Relaxed structures: MgCdZn4O6

One point defect at a time was put into MgCdZn4O6: Mg-on-Zn antisite (site 1 of 2); Zn vacancy (site 2 of 2). The perfect cell has 36 atoms. Its lattice was held, and the atoms relaxed.

MgCdZn4O6 (P3), relaxed in r2SCAN:
{"group": "P3", "cell": {"a": 5.723, "c": 5.266}, "sites": [["Cd", "1c", "2/3", "1/3", 0.9937], ["Mg", "1a", 0, 0, 0.9999], ["O", "1a", 0, 0, 0.3749], ["O", "1b", "1/3", "2/3", 0.3763], ["O", "1c", "2/3", "1/3", 0.4188], ["O", "3d", 0.0293, 0.6976, 0.8734], ["Zn", "1b", "1/3", "2/3", 0.9986], ["Zn", "3d", 0.0084, 0.675, 0.4998]]}

MgCdZn4O6 (P3), relaxed in PBEsol:
{"group": "P3", "cell": {"a": 5.711, "c": 5.273}, "sites": [["Cd", "1c", "2/3", "1/3", 0.0048], ["Mg", "1a", 0, 0, 0.9994], ["O", "1a", 0, 0, 0.6238], ["O", "1b", "1/3", "2/3", 0.6243], ["O", "1c", "2/3", "1/3", 0.583], ["O", "3d", 0.0283, 0.3327, 0.1274], ["Zn", "1b", "1/3", "2/3", 0.0009], ["Zn", "3d", 0.0081, 0.3337, 0.4999]]}

MgCdZn4O6 (P3), relaxed in r2SCAN+D4:
{"group": "P3", "cell": {"a": 5.707, "c": 5.248}, "sites": [["Cd", "1c", "2/3", "1/3", 0.9936], ["Mg", "1a", 0, 0, 0.9999], ["O", "1a", 0, 0, 0.3748], ["O", "1b", "1/3", "2/3", 0.3765], ["O", "1c", "2/3", "1/3", 0.4191], ["O", "3d", 0.0294, 0.6978, 0.8735], ["Zn", "1b", "1/3", "2/3", 0.9986], ["Zn", "3d", 0.0084, 0.675, 0.4996]]}

A neutral Mg-on-Zn antisite (site 1 of 2) in MgCdZn4O6 (P3), 36-atom cell, relaxed in r2SCAN:
36
Lattice="5.7229 0 5.2656 -2.8615 4.9562 5.2656 -2.8615 -4.9562 5.2656" pbc="T T T"
Mg 0.002 -0.003 0.007
O -0.001 0 1.98
O -2.082 -3.314 4.6
O 1.033 -1.497 4.602
O -1.819 -0.14 4.599
O 3.913 -0.149 4.594
O 0.774 1.647 4.596
O -1.833 3.459 4.587
Zn -2.856 -1.651 5.262
Mg -0.003 0.001 5.264
Zn -0.01 3.307 5.261
O 2.86 -1.653 7.247
O 0.003 -0.001 7.24
O 0.001 3.304 7.249
O -2.863 -1.652 7.25
O 0.004 -3.303 7.472
O -2.862 1.651 7.479
O 2.867 1.657 7.46
Zn -1.95 -3.3 7.893
Zn 0.98 -1.61 7.905
Zn -1.879 -0.047 7.896
Zn 3.831 -0.039 7.896
Zn 0.915 1.65 7.892
Zn -1.882 3.346 7.901
O 1.03 -1.5 9.877
O -1.819 -0.144 9.865
O 0.786 1.646 9.861
Cd -0.008 -3.315 10.486
Mg -0.005 0.008 10.528
Cd -2.863 1.655 10.496
Cd 2.863 1.658 10.512
Zn 0.001 3.304 10.522
O 0.007 -0.009 12.503
Mg 0.981 -1.617 13.161
Zn -1.877 -0.039 13.156
Zn 0.898 1.65 13.161

A neutral Mg-on-Zn antisite (site 1 of 2) in MgCdZn4O6 (P3), 36-atom cell, relaxed in PBEsol:
36
Lattice="5.7114 0 5.2735 -2.8557 4.9462 5.2735 -2.8557 -4.9462 5.2735" pbc="T T T"
Mg 0.001 -0.001 0.014
O -0.001 0 1.992
O -2.07 -3.303 4.601
O 1.031 -1.503 4.605
O -1.823 -0.135 4.601
O 3.898 -0.143 4.597
O 0.78 1.649 4.6
O -1.83 3.444 4.596
Zn -2.849 -1.648 5.272
Mg -0.003 0.001 5.275
Zn -0.01 3.301 5.273
O -2.85 -1.65 7.255
O 2.854 -1.651 7.255
O 0.003 -0.002 7.258
O 0.001 3.297 7.258
O 0.005 -3.297 7.474
O -2.857 1.647 7.481
O 2.858 1.647 7.461
Zn -1.942 -3.292 7.907
Zn 0.978 -1.609 7.919
Zn -1.877 -0.045 7.908
Zn 3.82 -0.04 7.909
Zn 0.915 1.647 7.904
Zn -1.878 3.336 7.915
O 1.028 -1.504 9.889
O -1.825 -0.139 9.874
O 0.793 1.649 9.87
Cd -0.008 -3.308 10.51
Mg -0.007 0.011 10.545
Cd -2.858 1.652 10.52
Cd 2.856 1.655 10.535
Zn 0.001 3.298 10.541
O 0.005 -0.007 12.524
Mg 0.98 -1.619 13.182
Zn -1.874 -0.038 13.177
Zn 0.898 1.646 13.182

A neutral Zn vacancy (site 2 of 2) in MgCdZn4O6 (P3), 36-atom cell, spin-polarized, relaxed in r2SCAN:
{"group": "R3", "cell": {"a": 9.912, "c": 15.797}, "sites": [["Cd", "9b", 0.0015, 0.3265, 0.6681], ["Mg", "9b", 0.0004, 0.67, 0.9991], ["O", "3a", 0, 0, 0.2089], ["O", "3a", 0, 0, 0.5282], ["O", "3a", 0, 0, 0.8774], ["O", "9b", 0.0001, 0.6665, 0.8746], ["O", "9b", 0.0008, 0.3341, 0.5273], ["O", "9b", 0.2025, 0.7623, 0.38], ["O", "9b", 0.2124, 0.1209, 0.0431], ["O", "9b", 0.2138, 0.7627, 0.0406], ["Zn", "3a", 0, 0, 0.003], ["Zn", "3a", 0, 0, 0.3354], ["Zn", "9b", 0.2159, 0.1124, 0.833], ["Zn", "9b", 0.2193, 0.1134, 0.1676], ["Zn", "9b", 0.2194, 0.1135, 0.4994]]}

A neutral Zn vacancy (site 2 of 2) in MgCdZn4O6 (P3), 36-atom cell, spin-polarized, relaxed in PBEsol:
{"group": "R3", "cell": {"a": 9.892, "c": 15.82}, "sites": [["Cd", "9b", 0.0006, 0.3248, 0.3346], ["Mg", "9b", 0.0027, 0.6668, 0.3324], ["O", "3a", 0, 0, 0.1944], ["O", "3a", 0, 0, 0.5443], ["O", "3a", 0, 0, 0.8759], ["O", "9b", 0.0002, 0.6661, 0.5407], ["O", "9b", 0.0006, 0.3339, 0.1948], ["O", "9b", 0.2034, 0.7627, 0.047], ["O", "9b", 0.2123, 0.1195, 0.7101], ["O", "9b", 0.2148, 0.764, 0.7072], ["Zn", "3a", 0, 0, 0.0023], ["Zn", "3a", 0, 0, 0.6695], ["Zn", "9b", 0.2162, 0.1124, 0.4993], ["Zn", "9b", 0.2186, 0.1127, 0.1657], ["Zn", "9b", 0.2194, 0.1131, 0.8343]]}

A neutral Zn vacancy (site 2 of 2) in MgCdZn4O6 (P3), 36-atom cell, spin-polarized, relaxed in r2SCAN+D4:
{"group": "R3", "cell": {"a": 9.885, "c": 15.743}, "sites": [["Cd", "9b", 0.0013, 0.3261, 0.6682], ["Mg", "9b", 0.0001, 0.6698, 0.9991], ["O", "3a", 0, 0, 0.209], ["O", "3a", 0, 0, 0.529], ["O", "3a", 0, 0, 0.8775], ["O", "9b", 0.0001, 0.6668, 0.2078], ["O", "9b", 0.001, 0.3342, 0.5271], ["O", "9b", 0.2032, 0.7613, 0.3795], ["O", "9b", 0.2124, 0.1209, 0.0432], ["O", "9b", 0.2135, 0.7625, 0.0407], ["Zn", "3a", 0, 0, 0.0031], ["Zn", "3a", 0, 0, 0.3355], ["Zn", "9b", 0.2156, 0.1123, 0.8328], ["Zn", "9b", 0.2192, 0.1134, 0.4997], ["Zn", "9b", 0.2194, 0.1134, 0.1677]]}
